Relaxed structures: SnSi3O8

In SnSi3O8, every Si atom was replaced by C or Ge. Each began in the structure of SnSi3O8, and the atoms and the lattice relaxed within its symmetry.

SnGe3O8 (Cmmm), held on the lattice of SnSi3O8, relaxed in PBEsol (GPAW):
{"group": "Cmmm", "cell": {"a": 6.059, "b": 6.227, "c": 5.679}, "sites": [["Ge", "2a", 0, 0, 0], ["Ge", "4l", 0, 0.5, 0.2436], ["O", "4i", 0, 0.301, 0], ["O", "4j", 0, 0.3154, 0.5], ["O", "8o", 0.2028, 0, 0.2344], ["Sn", "2d", 0, 0, 0.5]]}
